Relaxed structures: Ga2SeS

Biaxial strain was applied to a sheet of Ga2SeS in its plane. Positive strain is tensile. Only the atoms relaxed in the strained cells.

A sheet of Ga2SeS, +1.5% biaxial strain in its plane, relaxed in PBEsol (GPAW):
4
Lattice="3.7238 0 0 -1.8619 3.2249 0 0 0 17.7352" pbc="T T F"
S 1.862 1.075 6.528
Ga 0 2.15 7.562
Ga 0 2.15 10.007
Se 1.862 1.075 11.204

A sheet of Ga2SeS, +3% biaxial strain in its plane, relaxed in PBEsol (GPAW):
4
Lattice="3.7788 0 0 -1.8894 3.2725 0 0 0 17.7352" pbc="T T F"
S 1.889 1.091 6.556
Ga 0 2.182 7.56
Ga 0 2.182 10.007
Se 1.889 1.091 11.177

A sheet of Ga2SeS, +4.5% biaxial strain in its plane, relaxed in PBEsol (GPAW):
4
Lattice="3.8338 0 0 -1.9169 3.3202 0 0 0 17.7352" pbc="T T F"
S 1.917 1.107 6.584
Ga 0 2.213 7.559
Ga 0 2.213 10.007
Se 1.917 1.107 11.15
